Sc3Cu2AuSi3 (Amm2)

Sc3Cu2AuSi3 was modelled from ScCuSi (P-62m) by replacing 33.3% of the Cu by Au in an ordered pattern.

We optimised the atoms and lattice with plane-wave PBEsol in Quantum ESPRESSO, keeping the symmetry. We then ran r2SCAN (VASP) on the result. For comparison we relaxed it with the machine-learned potential PET-OMAD-S and PBE (VASP).

Computing times, on virtual CPUs of a shared server
Method | k-points | One run
PBEsol (Quantum ESPRESSO) | 6×6×8 | 2.9 min on 8 CPUs
PBE (VASP) | 6×6×8 | not given
r2SCAN (VASP) | 6×6×8 | not given
PET-OMAD-S | n/a | under 1 s on 1 CPU
One run is the wall time to compute the 9-atom cell from scratch, at fixed geometry with those k-points, plus any analysis of its bands, orbitals and charges, which differs between methods.

The density of states is a broadened average over interpolated bands, and can be 20% or more from the value at the Fermi level itself.

The crystal is orthorhombic (Amm2). Its primitive cell in extended XYZ format, in Å:
9
Lattice="6.4001 -0.0546 0 -3.2473 5.6245 0 0 0 3.9288" pbc="T T T"
Si 3.115 1.845 3.929
Si -0.003 3.794 3.929
Si -3.195 5.534 1.964
Sc 1.333 2.401 1.964
Sc 3.655 -0.008 1.964
Sc -1.871 3.241 1.964
Au -0.804 1.393 0
Cu -1.664 5.582 3.929
Cu 2.398 4.177 3.929

Property | Method and value
Formation energy (eV/atom) | PBEsol gives −0.769, PET-OMAD-S gives −0.771, PBE gives −0.703
Volume per atom (Å³) | PBEsol gives 15.64, PET-OMAD-S gives 15.68, PBE gives 16.31
Bulk modulus (GPa) | PET-OMAD-S gives 116
Density of states within 0.4 eV of E_F (states/eV per atom) | PBEsol gives 0.26, r2SCAN gives 0.21, PBE gives 0.26

It has no band gap in PBEsol.

At 0 K, PET-OMAD-S finds no imaginary vibration in a supercell of 72 atoms. Its PBEsol energy of mixing from ScCuSi and ScAuSi in the P31m structure is −5 meV/atom.